Relaxed structures: WMoS4

In a sheet of WMoS4, one S atom in 24 (next to 1 Mo and 2 W) was replaced by Cl or Se. All runs used one cell of 36 atoms, in which the atoms and the in-plane lattice relaxed.

Cl substituting for S (next to 1 Mo and 2 W) in a sheet of WMoS4, 1 in 24, relaxed in PBEsol:
36
Lattice="9.45 5.4542 0 -9.45 5.4542 0 0 0 16.1353" pbc="T T F"
S -1.565 0.905 6.509
S 1.587 0.919 6.502
S -3.152 3.62 6.499
S -0.003 3.64 6.503
S 3.15 3.644 6.498
S 6.302 3.64 6.503
S -4.737 6.373 6.502
S -1.585 6.36 6.509
S 1.571 6.374 6.5
S 4.729 6.374 6.5
S 0.002 9.074 6.499
S 3.15 9.088 6.549
W -4.693 2.71 8.069
W -1.577 2.725 8.065
W 1.58 2.737 8.062
W 4.72 2.737 8.062
Mo -3.169 5.439 8.062
Mo -6.3 5.488 8.064
Mo 0.001 5.463 8.065
Mo 3.15 5.462 8.064
Mo 6.299 5.463 8.065
W -1.573 8.179 8.065
W 1.543 8.164 8.069
Mo 0.019 10.894 8.062
S -1.559 0.905 9.617
S 1.573 0.927 9.625
S -3.135 3.63 9.632
S 0 3.638 9.622
S 3.15 3.646 9.623
S 6.3 3.638 9.622
S -4.723 6.381 9.625
S -1.591 6.359 9.617
S 1.573 6.355 9.631
S 4.727 6.355 9.631
S -0.015 9.084 9.632
Cl 3.15 9.05 9.707

Se substituting for S (next to 1 Mo and 2 W) in a sheet of WMoS4, 1 in 24, relaxed in PBEsol:
36
Lattice="9.4475 5.4541 0 -9.4475 5.4541 0 0 0 16.1353" pbc="T T F"
S -1.571 0.907 6.496
S -6.298 3.637 6.545
S -3.152 3.635 6.503
S 0 3.636 6.493
S 3.149 3.64 6.496
S 6.298 3.636 6.493
S -7.87 6.361 6.504
S -4.727 6.361 6.504
S -1.578 6.361 6.496
S 1.575 6.367 6.504
S 4.723 6.367 6.504
S 0.003 9.089 6.503
Mo -0.001 0.005 8.063
W -1.571 2.721 8.056
W 1.574 2.726 8.056
Mo -6.298 5.476 8.079
Mo -3.148 5.459 8.063
Mo -0.002 5.456 8.056
Mo 3.149 5.457 8.063
Mo 6.301 5.456 8.056
W -4.723 8.18 8.056
W -1.578 8.175 8.056
W 1.559 8.167 8.076
W 4.739 8.167 8.076
S -1.576 0.91 9.618
S 1.564 0.924 9.625
S -3.131 3.637 9.624
S 0 3.636 9.616
S 3.149 3.635 9.619
S 6.298 3.636 9.616
S 1.566 6.347 9.624
S 4.732 6.347 9.624
S -4.713 6.378 9.625
S -1.573 6.364 9.618
S -0.018 9.091 9.624
Se -6.298 3.639 9.804
